Relaxed structures: SrLaPd4As4

In SrLaPd4As4, every Sr atom was replaced by Ca or Ba. Each began in the structure of SrLaPd4As4, and the atoms and the lattice relaxed within its symmetry.

CaLaPd4As4 (C2/m), held on the lattice of SrLaPd4As4, relaxed in PBEsol (VASP):
{"group": "C2/m", "cell": {"a": 11.173, "b": 4.317, "c": 8.638, "beta": 112.76}, "sites": [["As", "4i", 0.1214, 0.5, 0.3104], ["As", "4i", 0.1227, 0.5, 0.8122], ["Ca", "2c", 0, 0, 0.5], ["La", "2a", 0, 0, 0], ["Pd", "4i", 0.2489, 0, 0.8725], ["Pd", "4i", 0.2494, 0.5, 0.6234]]}
